Relaxed structures: Zn2NCl

Sheets with different numbers of (0001) layers were taken from layered Zn2NCl, stacked as in the bulk. Indices refer to the conventional cell of the ordered crystal (P3m1). Each sheet stands free in vacuum, and its atoms and in-plane lattice relaxed.

Zn2NCl (P3m1), relaxed in PBE+D3(BJ) (GPAW):
{"group": "P3m1", "cell": {"a": 3.439, "c": 6.445}, "sites": [["Cl", "1b", "1/3", "2/3", 0.8688], ["N", "1a", 0, 0, 0.3808], ["Zn", "1a", 0, 0, 0.0889], ["Zn", "1b", "1/3", "2/3", 0.422]]}

A sheet of Zn2NCl (P3m1), 1 layer, relaxed in PBE+D3(BJ) (GPAW):
4
Lattice="3.4403 0 0 -1.7201 2.9794 0 0 0 16.559" pbc="T T F"
Cl 0 0 6.515
Zn 1.72 0.993 7.916
N 1.72 0.993 9.813
Zn 0 0 10.041

A sheet of Zn2NCl (P3m1), 2 layers, relaxed in PBE+D3(BJ) (GPAW):
8
Lattice="3.4388 0 0 -1.7194 2.9781 0 0 0 23.5928" pbc="T T F"
Cl 0 0 6.775
Zn 1.719 0.993 8.174
N 1.719 0.993 10.068
Zn 0 0 10.317
Cl 0 0 13.283
Zn 1.719 0.993 14.688
N 1.719 0.993 16.584
Zn 0 0 16.814

A sheet of Zn2NCl (P3m1), 3 layers, relaxed in PBE+D3(BJ) (GPAW):
12
Lattice="3.4391 0 0 -1.7195 2.9783 0 0 0 30.6265" pbc="T T F"
Cl 0 0 7.054
Zn 1.72 0.993 8.453
N 1.72 0.993 10.346
Zn 0 0 10.596
Cl 0 0 13.545
Zn 1.72 0.993 14.95
N 1.72 0.993 16.839
Zn 0 0 17.085
Cl 0 0 20.039
Zn 1.72 0.993 21.444
N 1.72 0.993 23.339
Zn 0 0 23.568

A sheet of Zn2NCl (P3m1), 4 layers, relaxed in PBE+D3(BJ) (GPAW):
16
Lattice="3.4391 0 0 -1.7196 2.9784 0 0 0 37.6603" pbc="T T F"
Cl 0 0 7.345
Zn 1.72 0.993 8.744
N 1.72 0.993 10.636
Zn 0 0 10.891
Cl 0 0 13.823
Zn 1.72 0.993 15.231
N 1.72 0.993 17.117
Zn 0 0 17.367
Cl 0 0 20.295
Zn 1.72 0.993 21.701
N 1.72 0.993 23.589
Zn 0 0 23.835
Cl 0 0 26.785
Zn 1.72 0.993 28.19
N 1.72 0.993 30.086
Zn 0 0 30.315
